Relaxed structures: ZnFeO2

In ZnFeO2, every Zn atom was replaced by Sr or Pb. Each began in the structure of ZnFeO2, and the atoms and the lattice relaxed within its symmetry.

SrFeO2 (P4/mmm), spin-polarized, unstable to distortion according to a learned potential, relaxed in PBEsol:
{"group": "P4/mmm", "cell": {"a": 3.37, "c": 4.698}, "sites": [["Fe", "1a", 0, 0, 0], ["O", "1b", 0, 0, 0.5], ["O", "1c", 0.5, 0.5, 0], ["Sr", "1d", 0.5, 0.5, 0.5]]}
